Relaxed structures: TaCo2Al

In TaCo2Al, a fraction x of the Co atoms was replaced by Ru. Every composition used one cell of 16 atoms with 8 of these sites, and the atoms and the lattice relaxed.

Ta4Co7RuAl4 (P-43m), spin-polarized, relaxed in r2SCAN (VASP):
{"group": "P-43m", "cell": {"a": 5.959}, "sites": [["Al", "4e", 0.252, 0.252, 0.252], ["Co", "1b", 0.5, 0.5, 0.5], ["Co", "3c", 0, 0.5, 0.5], ["Co", "3d", 0, 0, 0.5], ["Ru", "1a", 0, 0, 0], ["Ta", "4e", 0.2536, 0.2536, 0.7464]]}

Ta4Co3Ru5Al4 (P-43m), spin-polarized, relaxed in r2SCAN (VASP):
{"group": "P-43m", "cell": {"a": 6.088}, "sites": [["Al", "4e", 0.248, 0.248, 0.248], ["Co", "3d", 0, 0, 0.5], ["Ru", "1a", 0, 0, 0], ["Ru", "1b", 0.5, 0.5, 0.5], ["Ru", "3c", 0, 0.5, 0.5], ["Ta", "4e", 0.2483, 0.2483, 0.7517]]}

Ta4CoRu7Al4 (P-43m), spin-polarized, relaxed in r2SCAN (VASP):
{"group": "P-43m", "cell": {"a": 6.131}, "sites": [["Al", "4e", 0.2479, 0.2479, 0.7521], ["Co", "1a", 0, 0, 0], ["Ru", "1b", 0.5, 0.5, 0.5], ["Ru", "3c", 0, 0.5, 0.5], ["Ru", "3d", 0, 0, 0.5], ["Ta", "4e", 0.2482, 0.2482, 0.2482]]}

TaRu2Al (Fm-3m), relaxed in PBEsol (our DFT code):
{"group": "Fm-3m", "cell": {"a": 6.123}, "sites": [["Al", "4b", 0, 0, 0.5], ["Ru", "8c", 0.25, 0.25, 0.25], ["Ta", "4a", 0, 0, 0]]}
